Crystal record: Zr4V8W4CN7 (Fmm2)

This crystal was modelled from ZrV2WN2 (P4mm; itself made from TaMoN by substitution) by rearranging the Zr and W atoms into a pattern of space group Pmma, then replacing 12.5% of the N by C in an ordered pattern.

How was it computed?
We optimised the atoms and lattice with plane-wave r2SCAN in our DFT code, keeping the symmetry. We then ran the hybrid HSE06 (our DFT code) on the result. For comparison we relaxed it with the machine-learned potential MACE-MPA-0.

Computing times, on virtual CPUs of a shared AMD EPYC server
Method | k-points | One run
r2SCAN (our DFT code) | 5×5×5 | 3.7 min on 1 CPU
r2SCAN (VASP) | 5×5×5 | not given
r2SCAN+SOC (our DFT code) | 5×5×5 | 2.5 min on 4 CPUs
HSE06 (our DFT code) | 5×5×5 | 1.7 min on 12 CPUs
MACE-MPA-0 | n/a | under 1 s on 1 CPU
One run is the wall time to compute the 24-atom cell from scratch, at fixed geometry with those k-points, plus any analysis of its bands, orbitals and charges, which differs between methods.

The formation energy's elemental references include diamond-cubic C. HSE06 tends to make a metal's bands too wide and its moments too large, so a GGA is often nearer to measurement. The density of states is a broadened average over interpolated bands, and can be 20% or more from the value at the Fermi level itself.

Where are the atoms?
Orthorhombic, Fmm2 (No. 42), with a = 8.764 Å, b = 8.771 Å, c = 14.874 Å
C 4a (0, 0, 0.1752)
N 4a (0, 0, 0.6761), 8b (1/4, 1/4, 0.1854), 8c (0, 0.250, 0.3231), 8d (0.250, 0, 0.3162)
V 8c (0, 0.249, 0.4595), 8d (0.249, 0, 0.4575), 4a (0, 0, 0.0375), 4a (0, 0, 0.5400), 8b (1/4, 1/4, 0.0433)
Zr 4a (0, 0, 0.3277), 4a (0, 0, 0.8282), 8c (0, 0.252, 0.1707)
W 8b (1/4, 1/4, 0.3441), 8d (0.240, 0, 0.1578)

What is known of its stability?
At 0 K, MACE-MPA-0 finds no imaginary vibration at the zone centre.

What does the calculation predict?
Property | r2SCAN | HSE06 | MACE-MPA-0
Formation energy (eV/atom) | −0.801 | n/a | −0.738
Volume per atom (Å³) | 11.91 | n/a | 12.06
Bulk modulus (GPa) | n/a | n/a | 249
Density of states within 0.4 eV of E_F (states/eV per atom) | 0.46 | 0.34 | n/a

It has no band gap in r2SCAN. It has none in HSE06 either.